BaSrF2I2 (Imma)

BaSrF2I2 was modelled from BaFI (P4/nmm) by replacing 50% of the Ba by Sr in an ordered pattern.

Method
The geometry is from PBE (Quantum ESPRESSO, 45 Ry cutoff) under symmetry constraints. Single-point runs followed with the hybrid HSE06@PBE (GPAW). Values from the machine-learned potential PET-MAD-S 1.6 follow a separate relaxation.

Computing times, on virtual CPUs of a shared server
Method | k-points | One run
PBE (Quantum ESPRESSO) | 4×4×4 | 2.7 min on 8 CPUs
LAK (VASP) | 4×4×4 | not given
HSE06@PBE (GPAW) | 2×2×2 | not given
PET-MAD-S 1.6 | n/a | under 1 s on 1 CPU
One run is the wall time to compute the 12-atom cell from scratch, at fixed geometry with those k-points, plus any analysis of its bands, orbitals and charges, which differs between methods.

Spin-orbit coupling is left out of the properties listed below, though the crystal holds I. The formation energy's elemental references include the I2 molecule.

Structure
data_BaSrF2I2
_symmetry_space_group_name_H-M 'Imma'
_symmetry_Int_Tables_number 74
_cell_length_a 6.258
_cell_length_b 6.269
_cell_length_c 19.116
_cell_angle_alpha 90
_cell_angle_beta 90
_cell_angle_gamma 90
loop_
_atom_site_label
_atom_site_fract_x
_atom_site_fract_y
_atom_site_fract_z
F1 0.25 0.0158 0.75
I1 0 0.25 0.4074
I2 0 0.75 0.089
Sr1 0 0.25 0.6816
Ba1 0 0.25 0.1726

Ba has 4 F at 2.72 and 4 I at 3.48 to 3.52 Å; Sr has 4 F at 2.51 and 4 I at 3.57 to 3.60 Å.

Properties
Band gap (eV): PBE gives 4.28, HSE06@PBE gives 5.22
Formation energy (eV/atom): PBE gives −2.928, PET-MAD-S 1.6 gives −3.267
Volume per atom (Å³): PBE gives 31.25, PET-MAD-S 1.6 gives 28.20
Bulk modulus (GPa): PET-MAD-S 1.6 gives 27

In PBE the gap is direct in this ordered cell; the valence edge is mainly I p; the conduction edge is mainly Sr s and Ba s.

Stability
At 0 K, PBE finds no imaginary vibration at the zone centre.